Relaxed structures: HfZrSe2Te2

A uniaxial stress strained HfZrSe2Te2 along [001]. Positive strain is tensile. Indices refer to the conventional cell of the ordered crystal (P2/m). The atoms and the rest of the lattice relaxed, so that the only stress is the imposed one.

HfZrSe2Te2 (P2/m), -2.4% uniaxial strain along [001], relaxed in r2SCAN+D3(BJ):
{"group": "P2/m", "cell": {"a": 6.531, "b": 3.894, "c": 6.608, "beta": 93.7}, "sites": [["Hf", "1a", 0, 0, 0], ["Se", "2m", 0.318, 0, 0.7701], ["Te", "2n", 0.1795, 0.5, 0.2785], ["Zr", "1e", 0.5, 0.5, 0]]}

HfZrSe2Te2 (P2/m), -2.4% uniaxial strain along [001], relaxed in rVV10:
{"group": "P2/m", "cell": {"a": 6.592, "b": 3.926, "c": 6.619, "beta": 93.52}, "sites": [["Hf", "1a", 0, 0, 0], ["Se", "2m", 0.3188, 0, 0.7651], ["Te", "2n", 0.1794, 0.5, 0.2834], ["Zr", "1e", 0.5, 0.5, 0]]}

HfZrSe2Te2 (P2/m), -1.2% uniaxial strain along [001], relaxed in r2SCAN+D3(BJ):
{"group": "P2/m", "cell": {"a": 6.595, "b": 3.883, "c": 6.61, "beta": 93.34}, "sites": [["Hf", "1a", 0, 0, 0], ["Se", "2m", 0.229, 0, 0.6817], ["Te", "2n", 0.2778, 0.5, 0.1787], ["Zr", "1f", 0, 0.5, 0.5]]}

HfZrSe2Te2 (P2/m), -1.2% uniaxial strain along [001], relaxed in rVV10:
{"group": "P2/m", "cell": {"a": 6.598, "b": 3.914, "c": 6.672, "beta": 93.08}, "sites": [["Hf", "1a", 0, 0, 0], ["Se", "2m", 0.2342, 0, 0.6806], ["Te", "2n", 0.283, 0.5, 0.1784], ["Zr", "1f", 0, 0.5, 0.5]]}

HfZrSe2Te2 (P2/m), +1.2% uniaxial strain along [001], relaxed in r2SCAN+D3(BJ):
{"group": "P2/m", "cell": {"a": 6.565, "b": 3.865, "c": 6.77, "beta": 92.78}, "sites": [["Hf", "1a", 0, 0, 0], ["Se", "2m", 0.2272, 0, 0.6817], ["Te", "2n", 0.2767, 0.5, 0.1777], ["Zr", "1f", 0, 0.5, 0.5]]}

HfZrSe2Te2 (P2/m), +1.2% uniaxial strain along [001], relaxed in rVV10:
{"group": "P2/m", "cell": {"a": 6.565, "b": 3.895, "c": 6.834, "beta": 92.7}, "sites": [["Hf", "1a", 0, 0, 0], ["Se", "2m", 0.2324, 0, 0.6814], ["Te", "2n", 0.2821, 0.5, 0.1783], ["Zr", "1f", 0, 0.5, 0.5]]}

HfZrSe2Te2 (P2/m), +2.4% uniaxial strain along [001], relaxed in r2SCAN+D3(BJ):
{"group": "P2/m", "cell": {"a": 6.549, "b": 3.857, "c": 6.85, "beta": 92.56}, "sites": [["Hf", "1a", 0, 0, 0], ["Se", "2m", 0.2263, 0, 0.6818], ["Te", "2n", 0.2762, 0.5, 0.1773], ["Zr", "1f", 0, 0.5, 0.5]]}

HfZrSe2Te2 (P2/m), +2.4% uniaxial strain along [001], relaxed in rVV10:
{"group": "P2/m", "cell": {"a": 6.547, "b": 3.885, "c": 6.915, "beta": 92.51}, "sites": [["Hf", "1a", 0, 0, 0], ["Se", "2m", 0.2316, 0, 0.6816], ["Te", "2n", 0.2817, 0.5, 0.1781], ["Zr", "1f", 0, 0.5, 0.5]]}

HfZrSe2Te2 (P2/m), +2.4% uniaxial strain along [001], other dimensions held, relaxed in r2SCAN+D3(BJ):
{"group": "P2/m", "cell": {"a": 6.581, "b": 3.873, "c": 6.851, "beta": 93.1}, "sites": [["Hf", "1a", 0, 0, 0], ["Se", "2m", 0.2247, 0, 0.6835], ["Te", "2n", 0.2747, 0.5, 0.1793], ["Zr", "1f", 0, 0.5, 0.5]]}

HfZrSe2Te2 (P2/m), +2.4% uniaxial strain along [001], other dimensions held, relaxed in rVV10:
{"group": "P2/m", "cell": {"a": 6.582, "b": 3.904, "c": 6.916, "beta": 92.98}, "sites": [["Hf", "1a", 0, 0, 0], ["Se", "2m", 0.2297, 0, 0.683], ["Te", "2n", 0.2801, 0.5, 0.1796], ["Zr", "1f", 0, 0.5, 0.5]]}
